Relaxed structures: Ga5P2As2Sb

Hydrostatic pressure was applied to Ga5P2As2Sb. The atoms and the lattice relaxed at each pressure.

Ga5P2As2Sb (R3m), relaxed in GAM (VASP):
{"group": "R3m", "cell": {"a": 4.098, "c": 50.319}, "sites": [["As", "3a", 0, 0, 0.5499], ["As", "3a", 0, 0, 0.9501], ["Ga", "3a", 0, 0, 0.0003], ["Ga", "3a", 0, 0, 0.1996], ["Ga", "3a", 0, 0, 0.3956], ["Ga", "3a", 0, 0, 0.5999], ["Ga", "3a", 0, 0, 0.8041], ["P", "3a", 0, 0, 0.152], ["P", "3a", 0, 0, 0.3483], ["Sb", "3a", 0, 0, 0.7502]]}

Ga5P2As2Sb (R3m), relaxed in r2SCANh (our DFT code):
{"group": "R3m", "cell": {"a": 4.002, "c": 49.154}, "sites": [["As", "3a", 0, 0, 0.5502], ["As", "3a", 0, 0, 0.9499], ["Ga", "3a", 0, 0, 0.2002], ["Ga", "3a", 0, 0, 0.3957], ["Ga", "3a", 0, 0, 0.6], ["Ga", "3a", 0, 0, 0.8039], ["Ga", "3a", 0, 0, 0.9998], ["P", "3a", 0, 0, 0.1522], ["P", "3a", 0, 0, 0.3479], ["Sb", "3a", 0, 0, 0.7503]]}

Ga5P2As2Sb (R3m), at 1.5 GPa, relaxed in r2SCAN (our DFT code):
{"group": "R3m", "cell": {"a": 3.984, "c": 48.92}, "sites": [["As", "3a", 0, 0, 0.0501], ["As", "3a", 0, 0, 0.4498], ["Ga", "3a", 0, 0, 0.0002], ["Ga", "3a", 0, 0, 0.196], ["Ga", "3a", 0, 0, 0.4], ["Ga", "3a", 0, 0, 0.6044], ["Ga", "3a", 0, 0, 0.7998], ["P", "3a", 0, 0, 0.6522], ["P", "3a", 0, 0, 0.8479], ["Sb", "3a", 0, 0, 0.2496]]}

Ga5P2As2Sb (R3m), at 1.5 GPa, relaxed in PBEsol (our DFT code):
{"group": "R3m", "cell": {"a": 3.975, "c": 48.798}, "sites": [["As", "3a", 0, 0, 0.5501], ["As", "3a", 0, 0, 0.9499], ["Ga", "3a", 0, 0, 0.2001], ["Ga", "3a", 0, 0, 0.3955], ["Ga", "3a", 0, 0, 0.6], ["Ga", "3a", 0, 0, 0.8042], ["Ga", "3a", 0, 0, 0.9999], ["P", "3a", 0, 0, 0.152], ["P", "3a", 0, 0, 0.3478], ["Sb", "3a", 0, 0, 0.7506]]}

Ga5P2As2Sb (R3m), at 1.5 GPa, relaxed in HSE06 (our DFT code):
{"group": "R3m", "cell": {"a": 3.993, "c": 49.039}, "sites": [["As", "3a", 0, 0, 0.0501], ["As", "3a", 0, 0, 0.4499], ["Ga", "3a", 0, 0, 0.0001], ["Ga", "3a", 0, 0, 0.1961], ["Ga", "3a", 0, 0, 0.4], ["Ga", "3a", 0, 0, 0.6043], ["Ga", "3a", 0, 0, 0.7998], ["P", "3a", 0, 0, 0.6521], ["P", "3a", 0, 0, 0.8479], ["Sb", "3a", 0, 0, 0.2496]]}

Ga5P2As2Sb (R3m), at 1.5 GPa, relaxed in r2SCANh (our DFT code):
{"group": "R3m", "cell": {"a": 3.976, "c": 48.853}, "sites": [["As", "3a", 0, 0, 0.5502], ["As", "3a", 0, 0, 0.9499], ["Ga", "3a", 0, 0, 0.2002], ["Ga", "3a", 0, 0, 0.3956], ["Ga", "3a", 0, 0, 0.6], ["Ga", "3a", 0, 0, 0.804], ["Ga", "3a", 0, 0, 0.9998], ["P", "3a", 0, 0, 0.1521], ["P", "3a", 0, 0, 0.3478], ["Sb", "3a", 0, 0, 0.7504]]}

Ga5P2As2Sb (R3m), at 3 GPa, relaxed in r2SCAN (our DFT code):
{"group": "R3m", "cell": {"a": 3.96, "c": 48.635}, "sites": [["As", "3a", 0, 0, 0.5502], ["As", "3a", 0, 0, 0.9499], ["Ga", "3a", 0, 0, 0.2002], ["Ga", "3a", 0, 0, 0.3955], ["Ga", "3a", 0, 0, 0.6], ["Ga", "3a", 0, 0, 0.804], ["Ga", "3a", 0, 0, 0.9998], ["P", "3a", 0, 0, 0.1521], ["P", "3a", 0, 0, 0.3478], ["Sb", "3a", 0, 0, 0.7505]]}

Ga5P2As2Sb (R3m), at 3 GPa, relaxed in PBEsol (our DFT code):
{"group": "R3m", "cell": {"a": 3.949, "c": 48.502}, "sites": [["As", "3a", 0, 0, 0.5501], ["As", "3a", 0, 0, 0.9499], ["Ga", "3a", 0, 0, 0.2001], ["Ga", "3a", 0, 0, 0.3955], ["Ga", "3a", 0, 0, 0.6], ["Ga", "3a", 0, 0, 0.8042], ["Ga", "3a", 0, 0, 0.9999], ["P", "3a", 0, 0, 0.152], ["P", "3a", 0, 0, 0.3477], ["Sb", "3a", 0, 0, 0.7506]]}

Ga5P2As2Sb (R3m), at 3 GPa, relaxed in HSE06 (our DFT code):
{"group": "R3m", "cell": {"a": 3.968, "c": 48.751}, "sites": [["As", "3a", 0, 0, 0.5502], ["As", "3a", 0, 0, 0.9499], ["Ga", "3a", 0, 0, 0.2002], ["Ga", "3a", 0, 0, 0.3956], ["Ga", "3a", 0, 0, 0.6], ["Ga", "3a", 0, 0, 0.804], ["Ga", "3a", 0, 0, 0.9999], ["P", "3a", 0, 0, 0.152], ["P", "3a", 0, 0, 0.3478], ["Sb", "3a", 0, 0, 0.7505]]}

Ga5P2As2Sb (R3m), at 3 GPa, relaxed in r2SCANh (our DFT code):
{"group": "R3m", "cell": {"a": 3.952, "c": 48.576}, "sites": [["As", "3a", 0, 0, 0.5502], ["As", "3a", 0, 0, 0.9499], ["Ga", "3a", 0, 0, 0.2002], ["Ga", "3a", 0, 0, 0.3955], ["Ga", "3a", 0, 0, 0.6], ["Ga", "3a", 0, 0, 0.804], ["Ga", "3a", 0, 0, 0.9998], ["P", "3a", 0, 0, 0.1521], ["P", "3a", 0, 0, 0.3478], ["Sb", "3a", 0, 0, 0.7505]]}

Ga5P2As2Sb (R3m), at 6 GPa, relaxed in r2SCAN (our DFT code):
{"group": "R3m", "cell": {"a": 3.916, "c": 48.127}, "sites": [["As", "3a", 0, 0, 0.0501], ["As", "3a", 0, 0, 0.4498], ["Ga", "3a", 0, 0, 0.0002], ["Ga", "3a", 0, 0, 0.1959], ["Ga", "3a", 0, 0, 0.4], ["Ga", "3a", 0, 0, 0.6046], ["Ga", "3a", 0, 0, 0.7998], ["P", "3a", 0, 0, 0.6523], ["P", "3a", 0, 0, 0.8479], ["Sb", "3a", 0, 0, 0.2494]]}

Ga5P2As2Sb (R3m), at 6 GPa, relaxed in PBEsol (our DFT code):
{"group": "R3m", "cell": {"a": 3.904, "c": 47.977}, "sites": [["As", "3a", 0, 0, 0.5501], ["As", "3a", 0, 0, 0.9499], ["Ga", "3a", 0, 0, 0.2001], ["Ga", "3a", 0, 0, 0.3954], ["Ga", "3a", 0, 0, 0.6], ["Ga", "3a", 0, 0, 0.8042], ["Ga", "3a", 0, 0, 0.9999], ["P", "3a", 0, 0, 0.152], ["P", "3a", 0, 0, 0.3476], ["Sb", "3a", 0, 0, 0.7507]]}

Ga5P2As2Sb (R3m), at 6 GPa, relaxed in GAM (VASP):
{"group": "R3m", "cell": {"a": 3.978, "c": 48.934}, "sites": [["As", "3a", 0, 0, 0.55], ["As", "3a", 0, 0, 0.9501], ["Ga", "3a", 0, 0, 0.0002], ["Ga", "3a", 0, 0, 0.1997], ["Ga", "3a", 0, 0, 0.3955], ["Ga", "3a", 0, 0, 0.5999], ["Ga", "3a", 0, 0, 0.8041], ["P", "3a", 0, 0, 0.1519], ["P", "3a", 0, 0, 0.348], ["Sb", "3a", 0, 0, 0.7506]]}

Ga5P2As2Sb (R3m), at 6 GPa, relaxed in HSE06 (our DFT code):
{"group": "R3m", "cell": {"a": 3.924, "c": 48.239}, "sites": [["As", "3a", 0, 0, 0.0501], ["As", "3a", 0, 0, 0.4498], ["Ga", "3a", 0, 0, 0.0001], ["Ga", "3a", 0, 0, 0.1959], ["Ga", "3a", 0, 0, 0.4], ["Ga", "3a", 0, 0, 0.6045], ["Ga", "3a", 0, 0, 0.7998], ["P", "3a", 0, 0, 0.6523], ["P", "3a", 0, 0, 0.848], ["Sb", "3a", 0, 0, 0.2494]]}

Ga5P2As2Sb (R3m), at 6 GPa, relaxed in r2SCANh (our DFT code):
{"group": "R3m", "cell": {"a": 3.91, "c": 48.082}, "sites": [["As", "3a", 0, 0, 0.5502], ["As", "3a", 0, 0, 0.9499], ["Ga", "3a", 0, 0, 0.2002], ["Ga", "3a", 0, 0, 0.3954], ["Ga", "3a", 0, 0, 0.6], ["Ga", "3a", 0, 0, 0.8041], ["Ga", "3a", 0, 0, 0.9998], ["P", "3a", 0, 0, 0.1521], ["P", "3a", 0, 0, 0.3477], ["Sb", "3a", 0, 0, 0.7506]]}
